Relaxed structures: Sn3Ge7C2

In Sn3Ge7C2, every Sn atom was replaced by Si or Pb. Each began in the structure of Sn3Ge7C2, and the atoms and the lattice relaxed within its symmetry.

Sn3Ge7C2 (Cm), relaxed in PBE (GPAW):
{"group": "Cm", "cell": {"a": 14.526, "b": 3.929, "c": 9.678, "beta": 105.93}, "sites": [["C", "2a", 0.0945, 0, 0.2491], ["C", "2a", 0.3572, 0, 0.2864], ["Ge", "2a", 0.0359, 0, 0.6192], ["Ge", "2a", 0.0825, 0.5, 0.1424], ["Ge", "2a", 0.1368, 0.5, 0.6791], ["Ge", "2a", 0.2385, 0, 0.3816], ["Ge", "2a", 0.2583, 0.5, 0.5443], ["Ge", "2a", 0.3063, 0, 0.0724], ["Ge", "2a", 0.4306, 0, 0.9509], ["Sn", "2a", 0.1931, 0.5, 0.9663], ["Sn", "2a", 0.4123, 0.5, 0.7683], ["Sn", "2a", 0.454, 0.5, 0.34]]}

Sn3Ge7C2 (Cm), relaxed in optB86b-vdW (VASP):
{"group": "Cm", "cell": {"a": 14.471, "b": 3.925, "c": 9.691, "beta": 106.07}, "sites": [["C", "2a", 0.0943, 0, 0.2502], ["C", "2a", 0.3573, 0, 0.2856], ["Ge", "2a", 0.0354, 0, 0.6178], ["Ge", "2a", 0.0828, 0.5, 0.1448], ["Ge", "2a", 0.1373, 0.5, 0.6777], ["Ge", "2a", 0.2393, 0, 0.3822], ["Ge", "2a", 0.2599, 0.5, 0.5447], ["Ge", "2a", 0.3049, 0, 0.0714], ["Ge", "2a", 0.4306, 0, 0.9518], ["Sn", "2a", 0.1909, 0.5, 0.9647], ["Sn", "2a", 0.4135, 0.5, 0.7699], ["Sn", "2a", 0.4538, 0.5, 0.3391]]}

Sn3Ge7C2 (Cm), relaxed in PBEsol (SIESTA):
{"group": "Cm", "cell": {"a": 14.4, "b": 3.903, "c": 9.628, "beta": 106.01}, "sites": [["C", "2a", 0.0944, 0, 0.2493], ["C", "2a", 0.3576, 0, 0.2863], ["Ge", "2a", 0.0357, 0, 0.6187], ["Ge", "2a", 0.0825, 0.5, 0.1437], ["Ge", "2a", 0.1371, 0.5, 0.6788], ["Ge", "2a", 0.2391, 0, 0.3815], ["Ge", "2a", 0.2587, 0.5, 0.5442], ["Ge", "2a", 0.3057, 0, 0.0723], ["Ge", "2a", 0.4306, 0, 0.9512], ["Sn", "2a", 0.1918, 0.5, 0.9655], ["Sn", "2a", 0.4125, 0.5, 0.7688], ["Sn", "2a", 0.4542, 0.5, 0.3398]]}

Si3Ge7C2 (Cm), relaxed in PBE (GPAW):
{"group": "Cm", "cell": {"a": 13.759, "b": 3.716, "c": 9.126, "beta": 105.95}, "sites": [["C", "2a", 0.0803, 0, 0.25], ["C", "2a", 0.3783, 0, 0.2914], ["Ge", "2a", 0.0301, 0, 0.6114], ["Ge", "2a", 0.0741, 0.5, 0.1292], ["Ge", "2a", 0.138, 0.5, 0.7109], ["Ge", "2a", 0.241, 0, 0.3842], ["Ge", "2a", 0.2588, 0.5, 0.5613], ["Ge", "2a", 0.3046, 0, 0.0666], ["Ge", "2a", 0.4224, 0, 0.9139], ["Si", "2a", 0.1987, 0.5, 0.9892], ["Si", "2a", 0.4125, 0.5, 0.7536], ["Si", "2a", 0.4611, 0.5, 0.3382]]}

Si3Ge7C2 (Cm), relaxed in optB86b-vdW (VASP):
{"group": "Cm", "cell": {"a": 13.735, "b": 3.708, "c": 9.133, "beta": 106.06}, "sites": [["C", "2a", 0.0796, 0, 0.2505], ["C", "2a", 0.3793, 0, 0.2915], ["Ge", "2a", 0.03, 0, 0.6103], ["Ge", "2a", 0.0736, 0.5, 0.1298], ["Ge", "2a", 0.1386, 0.5, 0.712], ["Ge", "2a", 0.2413, 0, 0.3838], ["Ge", "2a", 0.2591, 0.5, 0.5618], ["Ge", "2a", 0.3043, 0, 0.0662], ["Ge", "2a", 0.4221, 0, 0.9132], ["Si", "2a", 0.198, 0.5, 0.9899], ["Si", "2a", 0.4131, 0.5, 0.7534], ["Si", "2a", 0.461, 0.5, 0.3376]]}

Si3Ge7C2 (Cm), relaxed in PBEsol (SIESTA):
{"group": "Cm", "cell": {"a": 13.617, "b": 3.688, "c": 9.091, "beta": 106.02}, "sites": [["C", "2a", 0.0807, 0, 0.2506], ["C", "2a", 0.3779, 0, 0.2917], ["Ge", "2a", 0.0298, 0, 0.6103], ["Ge", "2a", 0.0743, 0.5, 0.1302], ["Ge", "2a", 0.1385, 0.5, 0.7107], ["Ge", "2a", 0.2414, 0, 0.3837], ["Ge", "2a", 0.2595, 0.5, 0.5611], ["Ge", "2a", 0.3043, 0, 0.0668], ["Ge", "2a", 0.4226, 0, 0.9143], ["Si", "2a", 0.198, 0.5, 0.988], ["Si", "2a", 0.4131, 0.5, 0.7545], ["Si", "2a", 0.46, 0.5, 0.3379]]}

Pb3Ge7C2 (Cm), unstable to distortion according to a learned potential, relaxed in PBE (GPAW):
{"group": "Cm", "cell": {"a": 16.989, "b": 3.434, "c": 10.336, "beta": 109.57}, "sites": [["C", "2a", 0.1709, 0.5, 0.7227], ["C", "2a", 0.3693, 0.5, 0.7593], ["Ge", "2a", 0.0741, 0.5, 0.9862], ["Ge", "2a", 0.2094, 0.5, 0.9233], ["Ge", "2a", 0.2215, 0, 0.4335], ["Ge", "2a", 0.2545, 0.5, 0.6327], ["Ge", "2a", 0.3415, 0, 0.3432], ["Ge", "2a", 0.4255, 0, 0.8128], ["Ge", "2a", 0.4545, 0.5, 0.4082], ["Pb", "2a", 0.0561, 0, 0.2202], ["Pb", "2a", 0.0697, 0, 0.6844], ["Pb", "2a", 0.353, 0, 0.0736]]}

Pb3Ge7C2 (Cm), unstable to distortion according to a learned potential, relaxed in optB86b-vdW (VASP):
{"group": "Cm", "cell": {"a": 16.97, "b": 3.427, "c": 10.238, "beta": 109.67}, "sites": [["C", "2a", 0.1717, 0.5, 0.7247], ["C", "2a", 0.3699, 0.5, 0.7614], ["Ge", "2a", 0.0761, 0.5, 0.9905], ["Ge", "2a", 0.212, 0.5, 0.9273], ["Ge", "2a", 0.2189, 0, 0.4314], ["Ge", "2a", 0.2546, 0.5, 0.6325], ["Ge", "2a", 0.3375, 0, 0.337], ["Ge", "2a", 0.4286, 0, 0.8075], ["Ge", "2a", 0.4517, 0.5, 0.4102], ["Pb", "2a", 0.0528, 0, 0.2213], ["Pb", "2a", 0.069, 0, 0.687], ["Pb", "2a", 0.3571, 0, 0.0691]]}

Pb3Ge7C2 (Cm), unstable to distortion according to a learned potential, relaxed in PBEsol (SIESTA):
{"group": "Cm", "cell": {"a": 16.756, "b": 3.409, "c": 10.16, "beta": 109.21}, "sites": [["C", "2a", 0.1702, 0.5, 0.7238], ["C", "2a", 0.369, 0.5, 0.7587], ["Ge", "2a", 0.0748, 0.5, 0.9882], ["Ge", "2a", 0.2122, 0.5, 0.9264], ["Ge", "2a", 0.22, 0, 0.4313], ["Ge", "2a", 0.2535, 0.5, 0.6305], ["Ge", "2a", 0.3406, 0, 0.3396], ["Ge", "2a", 0.4265, 0, 0.8095], ["Ge", "2a", 0.4549, 0.5, 0.4128], ["Pb", "2a", 0.0544, 0, 0.2214], ["Pb", "2a", 0.0679, 0, 0.6882], ["Pb", "2a", 0.356, 0, 0.0697]]}

Pb3Ge7C2 (Cm), held on the lattice of Sn3Ge7C2, relaxed in r2SCAN (VASP):
{"group": "Cm", "cell": {"a": 14.418, "b": 3.883, "c": 9.546, "beta": 105.96}, "sites": [["C", "2a", 0.1021, 0, 0.2497], ["C", "2a", 0.3481, 0, 0.2823], ["Ge", "2a", 0.0392, 0, 0.6234], ["Ge", "2a", 0.0849, 0.5, 0.1499], ["Ge", "2a", 0.1373, 0.5, 0.6645], ["Ge", "2a", 0.24, 0, 0.3815], ["Ge", "2a", 0.2605, 0.5, 0.5398], ["Ge", "2a", 0.3038, 0, 0.0722], ["Ge", "2a", 0.4329, 0, 0.9666], ["Pb", "2a", 0.1857, 0.5, 0.9547], ["Pb", "2a", 0.4131, 0.5, 0.7753], ["Pb", "2a", 0.4523, 0.5, 0.3401]]}

Pb3Ge7C2 (Cm), held on the lattice of Sn3Ge7C2, relaxed in PBE (GPAW):
{"group": "Cm", "cell": {"a": 14.526, "b": 3.929, "c": 9.678, "beta": 105.93}, "sites": [["C", "2a", 0.1032, 0, 0.2519], ["C", "2a", 0.3475, 0, 0.28], ["Ge", "2a", 0.0378, 0, 0.6223], ["Ge", "2a", 0.0871, 0.5, 0.1571], ["Ge", "2a", 0.1374, 0.5, 0.6598], ["Ge", "2a", 0.2413, 0, 0.3811], ["Ge", "2a", 0.2636, 0.5, 0.5396], ["Ge", "2a", 0.3016, 0, 0.0707], ["Ge", "2a", 0.4343, 0, 0.9701], ["Pb", "2a", 0.181, 0.5, 0.9504], ["Pb", "2a", 0.414, 0.5, 0.7789], ["Pb", "2a", 0.4512, 0.5, 0.338]]}

Pb3Ge7C2 (Cm), held on the lattice of Sn3Ge7C2, relaxed in optB86b-vdW (VASP):
{"group": "Cm", "cell": {"a": 14.471, "b": 3.924, "c": 9.691, "beta": 106.07}, "sites": [["C", "2a", 0.1054, 0, 0.2568], ["C", "2a", 0.3447, 0, 0.2748], ["Ge", "2a", 0.0377, 0, 0.6192], ["Ge", "2a", 0.089, 0.5, 0.1663], ["Ge", "2a", 0.1387, 0.5, 0.6502], ["Ge", "2a", 0.2442, 0, 0.3837], ["Ge", "2a", 0.271, 0.5, 0.5425], ["Ge", "2a", 0.2954, 0, 0.0662], ["Ge", "2a", 0.4345, 0, 0.9782], ["Pb", "2a", 0.1708, 0.5, 0.9417], ["Pb", "2a", 0.4192, 0.5, 0.7868], ["Pb", "2a", 0.4494, 0.5, 0.3337]]}

Pb3Ge7C2 (Cm), held on the lattice of Sn3Ge7C2, relaxed in PBEsol (SIESTA):
{"group": "Cm", "cell": {"a": 14.4, "b": 3.902, "c": 9.628, "beta": 106.01}, "sites": [["C", "2a", 0.1036, 0, 0.254], ["C", "2a", 0.3472, 0, 0.2782], ["Ge", "2a", 0.0376, 0, 0.6204], ["Ge", "2a", 0.0875, 0.5, 0.1605], ["Ge", "2a", 0.138, 0.5, 0.6567], ["Ge", "2a", 0.2426, 0, 0.3822], ["Ge", "2a", 0.2665, 0.5, 0.5409], ["Ge", "2a", 0.299, 0, 0.0691], ["Ge", "2a", 0.4342, 0, 0.9729], ["Pb", "2a", 0.1769, 0.5, 0.9472], ["Pb", "2a", 0.4161, 0.5, 0.7817], ["Pb", "2a", 0.4507, 0.5, 0.3362]]}
